Gd3Ru2IrGa8 (Immm)

The starting structure is that of Tm3Ir3Ga8 (Immm), with Tm replaced by Gd, and the Ir on one of its sites replaced by Ru.

VASP relaxed the atoms and the lattice in PBE+U, with PBE PAW potentials (Ga_d, Ru_pv, Gd, Ir), a 520 eV cutoff, Gaussian smearing of 0.1 eV, U = 6 eV on Gd f and 7×7×7 k-points along the computed cell's own vectors. The spins are collinear and spin–orbit coupling is left out, so no moment has an orbital part. An atom's moment is the part within a sphere round it, so the atoms' moments needn't add up to the cell's. In a test, a search of spin orders like the one below ended with antiparallel spins for three in four known antiferromagnets, and with parallel ones for seven in eight ferromagnets.

Computing times, on virtual CPUs of a shared Intel Xeon server
Method | k-points | Work | Runs | Total CPU time
PBE+U (VASP) | 7×7×7 | 1 cell of 14 atoms, relaxed | 7 | 50 h
A total includes any relaxation, mostly from another method's geometry, and further runs for band edges, spin states, other properties or references, whose cells and meshes can differ.

The PBE+U formation energy is against the pure elements, each relaxed by the same method, and has no fitted corrections. In a test on known compounds, such values lay typically 0.05 eV per atom from measured enthalpies, and over 0.18 in one case of ten. It doesn't show whether the crystal is stable against other compounds.

Net spin moment of the 14-atom cell: PBE+U gives 21.51 μB
Formation energy: PBE+U gives −0.554 eV/atom
Volume: PBE+U gives 18.68 Å³ per atom

In PBE+U the state given has parallel spins, and no gap or one of under 0.1 eV. Its spins started with sizes of 7 μB on Gd. The crystal was first relaxed from a start with parallel spins, and two other patterns of signs were then tried at that geometry. The first state is the one given. The nearest other had antiparallel spins that cancel, and lay 1 meV per atom of Gd above it. So small a difference leaves the true order open. The relaxation kept the symmetry of the atoms and their starting spins. Any distortions of under 0.02 Å were then averaged out.

The crystal is orthorhombic, Immm (No. 71), with a = 4.236 Å, b = 9.793 Å, c = 12.606 Å. These and the sites are of the conventional cell, and the computed one has 14 atoms.

Element | Site | Position | Spin moment in PBE+U (μB)
Ga | 8l | 0, 0.2854, 0.3801 | −0.01
Ga | 8l | 0, 0.3653, 0.1698 | 0.00
Ru | 4g | 0, 0.2243, 0 | −0.09
Gd | 2c | 0, 0, 1/2 | 6.94
Gd | 4i | 0, 0, 0.1697 | 6.91
Ir | 2b | 1/2, 0, 0 | −0.02